Relaxed structures: LuTi2Ga4

In LuTi2Ga4, a fraction x of the Ga atoms was replaced by Al. Every composition used one cell of 7 atoms with 4 of these sites, and the atoms and the lattice relaxed.

LuTi2Ga4 (I4/mmm), relaxed in OFR2 (VASP):
{"group": "I4/mmm", "cell": {"a": 6.599, "c": 5.408}, "sites": [["Ga", "8h", 0.197, 0.197, 0.5], ["Lu", "2a", 0, 0, 0], ["Ti", "4d", 0, 0.5, 0.25]]}

LuTi2Ga4 (I4/mmm), relaxed in r2SCAN+SOC (our DFT code):
{"group": "I4/mmm", "cell": {"a": 6.639, "c": 5.441}, "sites": [["Ga", "8h", 0.197, 0.197, 0.5], ["Lu", "2a", 0, 0, 0], ["Ti", "4d", 0, 0.5, 0.25]]}

LuTi2AlGa3 (Fmm2), relaxed in PBEsol (our DFT code):
{"group": "Fmm2", "cell": {"a": 5.368, "b": 9.434, "c": 9.366}, "sites": [["Al", "4a", 0, 0, 0.3056], ["Ga", "4a", 0, 0, 0.6968], ["Ga", "8c", 0, 0.1983, 0.4996], ["Lu", "4a", 0, 0, 0.9997], ["Ti", "8b", 0.25, 0.25, 0.2493]]}

LuTi2AlGa3 (Fmm2), relaxed in OFR2 (VASP):
{"group": "Fmm2", "cell": {"a": 5.383, "b": 9.426, "c": 9.359}, "sites": [["Al", "4a", 0, 0, 0.306], ["Ga", "4a", 0, 0, 0.6965], ["Ga", "8c", 0, 0.1977, 0.4996], ["Lu", "4a", 0, 0, 0.9995], ["Ti", "8b", 0.25, 0.25, 0.2493]]}

LuTi2AlGa3 (Fmm2), relaxed in r2SCAN+SOC (our DFT code):
{"group": "Fmm2", "cell": {"a": 5.416, "b": 9.477, "c": 9.413}, "sites": [["Al", "4a", 0, 0, 0.3061], ["Ga", "4a", 0, 0, 0.6966], ["Ga", "8c", 0, 0.1974, 0.4995], ["Lu", "4a", 0, 0, 0.9997], ["Ti", "8b", 0.25, 0.25, 0.2493]]}

LuTi2AlGa3 (Fmm2), relaxed in HSE06 (our DFT code):
{"group": "Fmm2", "cell": {"a": 5.394, "b": 9.535, "c": 9.486}, "sites": [["Al", "4a", 0, 0, 0.3038], ["Ga", "4a", 0, 0, 0.6988], ["Ga", "8c", 0, 0.1989, 0.4993], ["Lu", "4a", 0, 0, 0.0003], ["Ti", "8b", 0.25, 0.25, 0.2493]]}

LuTi2Al2Ga2 (Imm2), relaxed in PBEsol (our DFT code):
{"group": "Imm2", "cell": {"a": 5.353, "b": 6.702, "c": 6.681}, "sites": [["Al", "4d", 0, 0.3032, 0.696], ["Ga", "4d", 0, 0.3023, 0.3027], ["Lu", "2a", 0, 0, 0.0017], ["Ti", "4c", 0.2496, 0.5, 0.0004]]}

LuTi2Al2Ga2 (Imm2), relaxed in OFR2 (VASP):
{"group": "Imm2", "cell": {"a": 5.367, "b": 6.699, "c": 6.678}, "sites": [["Al", "4d", 0, 0.3034, 0.6956], ["Ga", "4d", 0, 0.3028, 0.3031], ["Lu", "2a", 0, 0, 0.0022], ["Ti", "4c", 0.2496, 0.5, 0.0002]]}

LuTi2Al2Ga2 (Imm2), relaxed in r2SCAN+SOC (our DFT code):
{"group": "Imm2", "cell": {"a": 5.398, "b": 6.732, "c": 6.711}, "sites": [["Al", "4d", 0, 0.304, 0.6954], ["Ga", "4d", 0, 0.3026, 0.3033], ["Lu", "2a", 0, 0, 0.0017], ["Ti", "4c", 0.2495, 0.5, 0.0004]]}

LuTi2Al2Ga2 (Imm2), relaxed in HSE06 (our DFT code):
{"group": "Imm2", "cell": {"a": 5.391, "b": 6.762, "c": 6.747}, "sites": [["Al", "4d", 0, 0.3027, 0.6973], ["Ga", "4d", 0, 0.3009, 0.302], ["Lu", "2a", 0, 0, 0.0006], ["Ti", "4c", 0.2495, 0.5, 0.0004]]}

LuTi2Al3Ga (Fmm2), relaxed in PBEsol (our DFT code):
{"group": "Fmm2", "cell": {"a": 5.361, "b": 9.478, "c": 9.554}, "sites": [["Al", "4a", 0, 0, 0.6989], ["Al", "8c", 0, 0.1945, 0.4993], ["Ga", "4a", 0, 0, 0.3015], ["Lu", "4a", 0, 0, 0.0017], ["Ti", "8b", 0.25, 0.25, 0.2496]]}

LuTi2Al3Ga (Fmm2), relaxed in OFR2 (VASP):
{"group": "Fmm2", "cell": {"a": 5.373, "b": 9.473, "c": 9.552}, "sites": [["Al", "4a", 0, 0, 0.6988], ["Al", "8c", 0, 0.1941, 0.4992], ["Ga", "4a", 0, 0, 0.3018], ["Lu", "4a", 0, 0, 0.002], ["Ti", "8b", 0.25, 0.25, 0.2495]]}

LuTi2Al3Ga (Fmm2), relaxed in r2SCAN+SOC (our DFT code):
{"group": "Fmm2", "cell": {"a": 5.402, "b": 9.517, "c": 9.592}, "sites": [["Al", "4a", 0, 0, 0.6979], ["Al", "8c", 0, 0.1941, 0.4995], ["Ga", "4a", 0, 0, 0.3023], ["Lu", "4a", 0, 0, 0.0017], ["Ti", "8b", 0.25, 0.25, 0.2496]]}

LuTi2Al3Ga (Fmm2), relaxed in HSE06 (our DFT code):
{"group": "Fmm2", "cell": {"a": 5.402, "b": 9.56, "c": 9.614}, "sites": [["Al", "4a", 0, 0, 0.6985], ["Al", "8c", 0, 0.196, 0.4998], ["Ga", "4a", 0, 0, 0.3015], ["Lu", "4a", 0, 0, 0.001], ["Ti", "8b", 0.25, 0.25, 0.2497]]}

LuTi2Al4 (I4/mmm), relaxed in PBEsol (our DFT code):
{"group": "I4/mmm", "cell": {"a": 6.772, "c": 5.367}, "sites": [["Al", "8h", 0.1968, 0.1968, 0.5], ["Lu", "2a", 0, 0, 0], ["Ti", "4d", 0, 0.5, 0.25]]}

LuTi2Al4 (I4/mmm), relaxed in OFR2 (VASP):
{"group": "I4/mmm", "cell": {"a": 6.772, "c": 5.376}, "sites": [["Al", "8h", 0.1964, 0.1964, 0.5], ["Lu", "2a", 0, 0, 0], ["Ti", "4d", 0, 0.5, 0.25]]}

LuTi2Al4 (I4/mmm), relaxed in r2SCAN+SOC (our DFT code):
{"group": "I4/mmm", "cell": {"a": 6.797, "c": 5.404}, "sites": [["Al", "8h", 0.1961, 0.1961, 0.5], ["Lu", "2a", 0, 0, 0], ["Ti", "4d", 0, 0.5, 0.25]]}

LuTi2Al4 (I4/mmm), relaxed in HSE06 (our DFT code):
{"group": "I4/mmm", "cell": {"a": 6.809, "c": 5.413}, "sites": [["Al", "8h", 0.1971, 0.1971, 0.5], ["Lu", "2a", 0, 0, 0], ["Ti", "4d", 0, 0.5, 0.25]]}
